Crystal record: InGa7P5As3 (Cm)

The starting structure is that of GaP (F-43m), with 1/8 of the Ga replaced by In and 3/8 of the P replaced by As in one ordered arrangement.

We optimised the atoms and lattice with plane-wave PBE in VASP, keeping the symmetry. We then ran the hybrid HSE06@PBE (GPAW) on the result. For comparison we relaxed it with the machine-learned potential MACE-MPA-0.

Computing times, on virtual CPUs of a shared server
Method | k-points | One run
PBE (VASP) | 6×4×6 | not given
SCAN (VASP) | 6×4×6 | not given
HSE06@PBE (GPAW) | 3×2×3 | 5.7 min on 4 CPUs
MACE-MPA-0 | n/a | under 1 s on 1 CPU
One run is the wall time to compute the 16-atom cell from scratch, at fixed geometry with those k-points, plus any analysis of its bands, orbitals and charges, which differs between methods.

The formation energy's elemental references include orthorhombic P. A review of the runs doubts the band gap from HSE06@PBE (GPAW), as the k-mesh, or the interpolation on it, may be too coarse.

The crystal is monoclinic (Cm). Its primitive cell in POSCAR format:
InGa7P5As3
1.0
3.9952 0 0
0 6.9246 -0.0001
-1.9976 -1.154 13.0499
P Ga As In
5 7 3 1
Direct
0.5912 0.516 0.1825
0.0905 0.0447 0.181
0.7232 0.9054 0.4464
0.3449 0.783 0.6898
0.4684 0.1546 0.9367
0.9995 0.0087 0.999
0.4997 0.4907 0.9994
0.1224 0.3746 0.2447
0.7497 0.2439 0.4994
0.3767 0.1196 0.7534
0.2531 0.7566 0.5063
0.8744 0.6318 0.7487
0.9693 0.6579 0.9385
0.2179 0.4081 0.4358
0.8445 0.2814 0.689
0.6248 0.8731 0.2496

Method | Band gap (eV) | Formation energy (eV/atom) | Volume per atom (Å³) | Bulk modulus (GPa)
PBE | 0.77 | −0.361 | 22.56 | n/a
HSE06@PBE | 1.57 | n/a | n/a | n/a
MACE-MPA-0 | n/a | −0.374 | 22.57 | 75

In PBE the gap is direct; the valence edge is mainly As p and P p; the conduction edge is mainly Ga s and P s.

At 0 K, MACE-MPA-0 finds no imaginary vibration in a supercell of 64 atoms.